Orthorhombic GdZn2Ge from first principles

The starting structure is that of TbPd2Si (Pnma), with Tb replaced by Gd, Pd replaced by Zn, and Si replaced by Ge.

VASP relaxed the atoms and the lattice in PBE+U, with PBE PAW potentials (Zn, Ge_d, Gd), a 520 eV cutoff, Gaussian smearing of 0.1 eV, U = 6 eV on Gd f and 4×4×5 k-points along the computed cell's own vectors. The spins are collinear and spin–orbit coupling is left out, so no moment has an orbital part. An atom's moment is the part within a sphere round it, so the atoms' moments needn't add up to the cell's. In a test, a search of spin orders like the one below ended with antiparallel spins for three in four known antiferromagnets, and with parallel ones for seven in eight ferromagnets.

Computing times, on virtual CPUs of a shared Intel Xeon server
Method | k-points | Work | Runs | Total CPU time
PBE+U (VASP) | 4×4×5 | 1 cell of 16 atoms, relaxed | 9 | 29 h
A total includes any relaxation, mostly from another method's geometry, and further runs for band edges, spin states, other properties or references, whose cells and meshes can differ.

A machine-learned potential finds that the relaxed structure, once disturbed, distorts and gains about 23 meV per atom or more. The PBE+U formation energy is against the pure elements, each relaxed by the same method, and has no fitted corrections. In a test on known compounds, such values lay typically 0.05 eV per atom from measured enthalpies, and over 0.18 in one case of ten. It doesn't show whether the crystal is stable against other compounds.

Property | Method and value
Net spin moment of the 16-atom cell | PBE+U gives 0.00 μB
Formation energy | PBE+U gives −0.344 eV/atom
Volume | PBE+U gives 19.84 Å³ per atom

In PBE+U the state given has antiparallel spins that cancel, and no gap or one of under 0.1 eV. Its spins started with sizes of 7 μB on Gd. The crystal was first relaxed from a start with parallel spins, and two other patterns of signs were then tried at that geometry. The lower lay 3 meV per atom of Gd below the first state, so it was relaxed in its turn and is the one given. The first had parallel spins, with a net moment of 29.20 μB for this cell. So small a difference leaves the true order open. The relaxation kept the symmetry of the atoms and their starting spins. Any distortions of under 0.02 Å were then averaged out.

The crystal is orthorhombic (Pnma). Its 16-atom cell in JSON:
{"lattice_angstrom": [[7.8009, 0.0, 0.0], [0.0, 7.3453, 0.0], [0.0, 0.0, 5.539]], "species": ["Zn", "Zn", "Zn", "Zn", "Zn", "Zn", "Zn", "Zn", "Ge", "Ge", "Ge", "Ge", "Gd", "Gd", "Gd", "Gd"], "fractional": [[0.3044, 0.5567, 0.6161], [0.6956, 0.4433, 0.3839], [0.1956, 0.4433, 0.1161], [0.6956, 0.0567, 0.3839], [0.8044, 0.5567, 0.8839], [0.3044, 0.9433, 0.6161], [0.8044, 0.9433, 0.8839], [0.1956, 0.0567, 0.1161], [0.0909, 0.75, 0.8845], [0.9091, 0.25, 0.1155], [0.4091, 0.25, 0.3845], [0.5909, 0.75, 0.6155], [0.4596, 0.75, 0.1149], [0.5404, 0.25, 0.8851], [0.0404, 0.25, 0.6149], [0.9596, 0.75, 0.3851]]}

Spin moments in μB, in the same order of atoms:
PBE+U: 0.00 0.00 0.00 0.00 0.00 0.00 0.00 0.00 0.01 0.01 −0.01 −0.01 6.96 6.96 −6.96 −6.96